Relaxed structures: CuInS2

In CuInS2, one Cu atom in 8 was replaced by Zr or Hf. All runs used one cell of 32 atoms, in which the atoms and the lattice relaxed.

CuInS2 (I-42d), relaxed in PBE0:
{"group": "I-42d", "cell": {"a": 5.546, "c": 11.179}, "sites": [["Cu", "4a", 0, 0, 0], ["In", "4b", 0, 0, 0.5], ["S", "8d", 0.2292, 0.25, 0.125]]}

Zr substituting for Cu in CuInS2 (I-42d), 1 in 8, spin-polarized, relaxed in r2SCAN:
{"group": "I-4", "cell": {"a": 7.917, "c": 22.507}, "sites": [["Cu", "2a", 0, 0, 0], ["Cu", "2b", 0, 0, 0.5], ["Cu", "2c", 0, 0.5, 0.25], ["Cu", "8g", 0.2422, 0.7504, 0.377], ["In", "4e", 0, 0, 0.2524], ["In", "4f", 0, 0.5, 0.5032], ["In", "8g", 0.2388, 0.2575, 0.3795], ["S", "8g", 0.0125, 0.7495, 0.8189], ["S", "8g", 0.0136, 0.2329, 0.5625], ["S", "8g", 0.0151, 0.7317, 0.3128], ["S", "8g", 0.0202, 0.2389, 0.0596], ["Zr", "2d", 0, 0.5, 0.75]]}

Zr substituting for Cu in CuInS2 (I-42d), 1 in 8, spin-polarized, relaxed in PBEsol (doubtful):
{"group": "I-4", "cell": {"a": 7.866, "c": 22.334}, "sites": [["Cu", "2a", 0, 0, 0], ["Cu", "2b", 0, 0, 0.5], ["Cu", "2c", 0, 0.5, 0.25], ["Cu", "8g", 0.2403, 0.7511, 0.3775], ["In", "4e", 0, 0, 0.252], ["In", "4f", 0, 0.5, 0.5022], ["In", "8g", 0.2385, 0.2553, 0.3797], ["S", "8g", 0.0167, 0.2309, 0.5618], ["S", "8g", 0.0168, 0.728, 0.3132], ["S", "8g", 0.0169, 0.7404, 0.8191], ["S", "8g", 0.0219, 0.235, 0.0601], ["Zr", "2d", 0, 0.5, 0.75]]}

Hf substituting for Cu in CuInS2 (I-42d), 1 in 8, spin-polarized, relaxed in r2SCAN:
{"group": "I-4", "cell": {"a": 7.932, "c": 22.497}, "sites": [["Cu", "2a", 0, 0, 0], ["Cu", "2b", 0, 0, 0.5], ["Cu", "2c", 0, 0.5, 0.25], ["Cu", "8g", 0.2385, 0.7521, 0.3776], ["Hf", "2d", 0, 0.5, 0.75], ["In", "4e", 0, 0, 0.2518], ["In", "4f", 0, 0.5, 0.5014], ["In", "8g", 0.2391, 0.2546, 0.3797], ["S", "8g", 0.0138, 0.7296, 0.3136], ["S", "8g", 0.0145, 0.2337, 0.5614], ["S", "8g", 0.015, 0.7359, 0.8182], ["S", "8g", 0.0199, 0.2363, 0.0605]]}

Hf substituting for Cu in CuInS2 (I-42d), 1 in 8, spin-polarized, relaxed in PBEsol:
{"group": "I-4", "cell": {"a": 7.886, "c": 22.282}, "sites": [["Cu", "2a", 0, 0, 0], ["Cu", "2b", 0, 0, 0.5], ["Cu", "2c", 0, 0.5, 0.25], ["Cu", "8g", 0.2384, 0.7522, 0.3773], ["Hf", "2d", 0, 0.5, 0.75], ["In", "4e", 0, 0, 0.2524], ["In", "4f", 0, 0.5, 0.5007], ["In", "8g", 0.2386, 0.2535, 0.3802], ["S", "8g", 0.0154, 0.7269, 0.3134], ["S", "8g", 0.0179, 0.232, 0.5611], ["S", "8g", 0.0181, 0.735, 0.8184], ["S", "8g", 0.0222, 0.2331, 0.0608]]}

Hf substituting for Cu in CuInS2 (I-42d), 1 in 8, spin-polarized, relaxed in HSE06:
{"group": "I-4", "cell": {"a": 7.962, "c": 22.627}, "sites": [["Cu", "2a", 0, 0, 0], ["Cu", "2b", 0, 0, 0.5], ["Cu", "2c", 0, 0.5, 0.25], ["Cu", "8g", 0.2389, 0.7523, 0.3777], ["Hf", "2d", 0, 0.5, 0.75], ["In", "4e", 0, 0, 0.2508], ["In", "4f", 0, 0.5, 0.5013], ["In", "8g", 0.2393, 0.2541, 0.3792], ["S", "8g", 0.0095, 0.7366, 0.818], ["S", "8g", 0.0099, 0.2379, 0.5613], ["S", "8g", 0.01, 0.7351, 0.3137], ["S", "8g", 0.0151, 0.2404, 0.0606]]}
